Relaxed structures: ZnSnO3

A uniaxial stress strained ZnSnO3 along [010]. Positive strain is tensile. The atoms and the rest of the lattice relaxed, so that the only stress is the imposed one.

ZnSnO3 (C2/m), +1.2% uniaxial strain along [010], relaxed in PBEsol:
{"group": "C2/m", "cell": {"a": 12.772, "b": 3.273, "c": 6.053, "beta": 104.13}, "sites": [["O", "4i", 0.0038, 0.5, 0.7443], ["O", "4i", 0.1672, 0, 0.1056], ["O", "4i", 0.1747, 0, 0.556], ["Sn", "4i", 0.1555, 0.5, 0.3043], ["Zn", "4i", 0.084, 0, 0.7851]]}

ZnSnO3 (C2/m), +2.4% uniaxial strain along [010], relaxed in PBEsol:
{"group": "C2/m", "cell": {"a": 12.695, "b": 3.312, "c": 6.046, "beta": 104.25}, "sites": [["O", "4i", 0.0047, 0.5, 0.745], ["O", "4i", 0.1668, 0, 0.1062], ["O", "4i", 0.1744, 0, 0.5553], ["Sn", "4i", 0.1556, 0.5, 0.3033], ["Zn", "4i", 0.0835, 0, 0.7847]]}

ZnSnO3 (C2/m), +3.6% uniaxial strain along [010], relaxed in PBEsol:
{"group": "C2/m", "cell": {"a": 12.619, "b": 3.351, "c": 6.042, "beta": 104.42}, "sites": [["O", "4i", 0.0057, 0.5, 0.7457], ["O", "4i", 0.1662, 0, 0.1073], ["O", "4i", 0.1741, 0, 0.5548], ["Sn", "4i", 0.1555, 0.5, 0.3025], ["Zn", "4i", 0.0833, 0, 0.7846]]}

ZnSnO3 (C2/m), +3.6% uniaxial strain along [010], other dimensions held, relaxed in PBEsol:
{"group": "C2/m", "cell": {"a": 12.848, "b": 3.351, "c": 6.061, "beta": 104.03}, "sites": [["O", "4i", 0.0037, 0.5, 0.7424], ["O", "4i", 0.163, 0, 0.1074], ["O", "4i", 0.1756, 0, 0.5588], ["Sn", "4i", 0.1554, 0.5, 0.3054], ["Zn", "4i", 0.0813, 0, 0.7848]]}
